Relaxed structures: V4ZnC2S

In V4ZnC2S, every V atom was replaced by Ti, Nb or Ta. Each began in the structure of V4ZnC2S, and the atoms and the lattice relaxed within its symmetry.

V4ZnC2S (P-6m2), relaxed in LDA (Quantum ESPRESSO):
{"group": "P-6m2", "cell": {"a": 2.964, "c": 11.538}, "sites": [["C", "2h", "1/3", "2/3", 0.2637], ["S", "1b", 0, 0, 0.5], ["V", "2g", 0, 0, 0.179], ["V", "2i", "2/3", "1/3", 0.3608], ["Zn", "1e", "2/3", "1/3", 0]]}

V4ZnC2S (P-6m2), relaxed in SG4 (VASP):
{"group": "P-6m2", "cell": {"a": 2.982, "c": 11.713}, "sites": [["C", "2h", "1/3", "2/3", 0.2652], ["S", "1b", 0, 0, 0.5], ["V", "2g", 0, 0, 0.1808], ["V", "2i", "2/3", "1/3", 0.3614], ["Zn", "1e", "2/3", "1/3", 0]]}

V4ZnC2S (P-6m2), relaxed in r2SCAN+SOC (our DFT code):
{"group": "P-6m2", "cell": {"a": 3.015, "c": 11.718}, "sites": [["C", "2h", "1/3", "2/3", 0.2646], ["S", "1b", 0, 0, 0.5], ["V", "2g", 0, 0, 0.1811], ["V", "2i", "2/3", "1/3", 0.3609], ["Zn", "1e", "2/3", "1/3", 0]]}

V4ZnC2S (P-6m2), relaxed in HSE06 (our DFT code):
{"group": "P-6m2", "cell": {"a": 2.997, "c": 11.652}, "sites": [["C", "2h", "1/3", "2/3", 0.2656], ["S", "1b", 0, 0, 0.5], ["V", "2g", 0, 0, 0.1843], ["V", "2i", "2/3", "1/3", 0.3626], ["Zn", "1e", "2/3", "1/3", 0]]}

Ti4ZnC2S (P-6m2), relaxed in PBEsol (our DFT code):
{"group": "P-6m2", "cell": {"a": 3.097, "c": 12.31}, "sites": [["C", "2h", "1/3", "2/3", 0.2682], ["S", "1b", 0, 0, 0.5], ["Ti", "2g", 0, 0, 0.1793], ["Ti", "2i", "2/3", "1/3", 0.3628], ["Zn", "1e", "2/3", "1/3", 0]]}

Ti4ZnC2S (P-6m2), relaxed in SG4 (VASP):
{"group": "P-6m2", "cell": {"a": 3.094, "c": 12.336}, "sites": [["C", "2h", "1/3", "2/3", 0.2687], ["S", "1b", 0, 0, 0.5], ["Ti", "2g", 0, 0, 0.1798], ["Ti", "2i", "2/3", "1/3", 0.3632], ["Zn", "1e", "2/3", "1/3", 0]]}

Ti4ZnC2S (P-6m2), relaxed in r2SCAN+SOC (our DFT code):
{"group": "P-6m2", "cell": {"a": 3.126, "c": 12.401}, "sites": [["C", "2h", "1/3", "2/3", 0.2685], ["S", "1b", 0, 0, 0.5], ["Ti", "2g", 0, 0, 0.1794], ["Ti", "2i", "2/3", "1/3", 0.3622], ["Zn", "1e", "2/3", "1/3", 0]]}

Ti4ZnC2S (P-6m2), relaxed in HSE06 (our DFT code):
{"group": "P-6m2", "cell": {"a": 3.104, "c": 12.479}, "sites": [["C", "2h", "1/3", "2/3", 0.2708], ["S", "1b", 0, 0, 0.5], ["Ti", "2g", 0, 0, 0.1834], ["Ti", "2i", "2/3", "1/3", 0.3637], ["Zn", "1e", "2/3", "1/3", 0]]}

Nb4ZnC2S (P-6m2), relaxed in PBEsol (our DFT code):
{"group": "P-6m2", "cell": {"a": 3.199, "c": 12.445}, "sites": [["C", "2h", "1/3", "2/3", 0.2612], ["Nb", "2g", 0, 0, 0.1731], ["Nb", "2i", "2/3", "1/3", 0.359], ["S", "1b", 0, 0, 0.5], ["Zn", "1e", "2/3", "1/3", 0]]}

Nb4ZnC2S (P-6m2), relaxed in SG4 (VASP):
{"group": "P-6m2", "cell": {"a": 3.189, "c": 12.476}, "sites": [["C", "2h", "1/3", "2/3", 0.2619], ["Nb", "2g", 0, 0, 0.1739], ["Nb", "2i", "2/3", "1/3", 0.3595], ["S", "1b", 0, 0, 0.5], ["Zn", "1e", "2/3", "1/3", 0]]}

Nb4ZnC2S (P-6m2), relaxed in r2SCAN+SOC (our DFT code):
{"group": "P-6m2", "cell": {"a": 3.232, "c": 12.501}, "sites": [["C", "2h", "1/3", "2/3", 0.2612], ["Nb", "2g", 0, 0, 0.1734], ["Nb", "2i", "2/3", "1/3", 0.3581], ["S", "1b", 0, 0, 0.5], ["Zn", "1e", "2/3", "1/3", 0]]}

Nb4ZnC2S (P-6m2), relaxed in HSE06 (our DFT code):
{"group": "P-6m2", "cell": {"a": 3.206, "c": 12.56}, "sites": [["C", "2h", "1/3", "2/3", 0.263], ["Nb", "2g", 0, 0, 0.1767], ["Nb", "2i", "2/3", "1/3", 0.3596], ["S", "1b", 0, 0, 0.5], ["Zn", "1e", "2/3", "1/3", 0]]}

Ta4ZnC2S (P-6m2), relaxed in PBEsol (our DFT code):
{"group": "P-6m2", "cell": {"a": 3.171, "c": 12.512}, "sites": [["C", "2h", "1/3", "2/3", 0.2615], ["S", "1b", 0, 0, 0.5], ["Ta", "2g", 0, 0, 0.1717], ["Ta", "2i", "2/3", "1/3", 0.3583], ["Zn", "1e", "2/3", "1/3", 0]]}

Ta4ZnC2S (P-6m2), relaxed in LDA (Quantum ESPRESSO):
{"group": "P-6m2", "cell": {"a": 3.157, "c": 12.364}, "sites": [["C", "2h", "1/3", "2/3", 0.2606], ["S", "1b", 0, 0, 0.5], ["Ta", "2g", 0, 0, 0.1703], ["Ta", "2i", "2/3", "1/3", 0.3579], ["Zn", "1e", "2/3", "1/3", 0]]}

Ta4ZnC2S (P-6m2), relaxed in SG4 (VASP):
{"group": "P-6m2", "cell": {"a": 3.168, "c": 12.556}, "sites": [["C", "2h", "1/3", "2/3", 0.2619], ["S", "1b", 0, 0, 0.5], ["Ta", "2g", 0, 0, 0.1721], ["Ta", "2i", "2/3", "1/3", 0.3586], ["Zn", "1e", "2/3", "1/3", 0]]}

Ta4ZnC2S (P-6m2), relaxed in r2SCAN+SOC (our DFT code):
{"group": "P-6m2", "cell": {"a": 3.197, "c": 12.538}, "sites": [["C", "2h", "1/3", "2/3", 0.2616], ["S", "1b", 0, 0, 0.5], ["Ta", "2g", 0, 0, 0.172], ["Ta", "2i", "2/3", "1/3", 0.3572], ["Zn", "1e", "2/3", "1/3", 0]]}

Ta4ZnC2S (P-6m2), relaxed in HSE06 (our DFT code):
{"group": "P-6m2", "cell": {"a": 3.19, "c": 12.575}, "sites": [["C", "2h", "1/3", "2/3", 0.2634], ["S", "1b", 0, 0, 0.5], ["Ta", "2g", 0, 0, 0.175], ["Ta", "2i", "2/3", "1/3", 0.3588], ["Zn", "1e", "2/3", "1/3", 0]]}

Ti4ZnC2S (P-6m2), held on the lattice of V4ZnC2S, relaxed in r2SCAN (our DFT code):
{"group": "P-6m2", "cell": {"a": 3.015, "c": 11.718}, "sites": [["C", "2h", "1/3", "2/3", 0.2626], ["S", "1b", 0, 0, 0.5], ["Ti", "2g", 0, 0, 0.1695], ["Ti", "2i", "2/3", "1/3", 0.3607], ["Zn", "1e", "2/3", "1/3", 0]]}

Ti4ZnC2S (P-6m2), held on the lattice of V4ZnC2S, relaxed in PBEsol (our DFT code):
{"group": "P-6m2", "cell": {"a": 2.985, "c": 11.679}, "sites": [["C", "2h", "1/3", "2/3", 0.2625], ["S", "1b", 0, 0, 0.5], ["Ti", "2g", 0, 0, 0.1696], ["Ti", "2i", "2/3", "1/3", 0.3613], ["Zn", "1e", "2/3", "1/3", 0]]}

Ti4ZnC2S (P-6m2), held on the lattice of V4ZnC2S, relaxed in SG4 (VASP):
{"group": "P-6m2", "cell": {"a": 2.982, "c": 11.714}, "sites": [["C", "2h", "1/3", "2/3", 0.2631], ["S", "1b", 0, 0, 0.5], ["Ti", "2g", 0, 0, 0.1704], ["Ti", "2i", "2/3", "1/3", 0.3617], ["Zn", "1e", "2/3", "1/3", 0]]}

Ti4ZnC2S (P-6m2), held on the lattice of V4ZnC2S, relaxed in r2SCAN+SOC (our DFT code):
{"group": "P-6m2", "cell": {"a": 3.015, "c": 11.718}, "sites": [["C", "2h", "1/3", "2/3", 0.2626], ["S", "1b", 0, 0, 0.5], ["Ti", "2g", 0, 0, 0.1695], ["Ti", "2i", "2/3", "1/3", 0.3607], ["Zn", "1e", "2/3", "1/3", 0]]}

Ti4ZnC2S (P-6m2), held on the lattice of V4ZnC2S, relaxed in HSE06 (our DFT code):
{"group": "P-6m2", "cell": {"a": 2.998, "c": 11.649}, "sites": [["C", "2h", "1/3", "2/3", 0.2636], ["S", "1b", 0, 0, 0.5], ["Ti", "2g", 0, 0, 0.1714], ["Ti", "2i", "2/3", "1/3", 0.3615], ["Zn", "1e", "2/3", "1/3", 0]]}
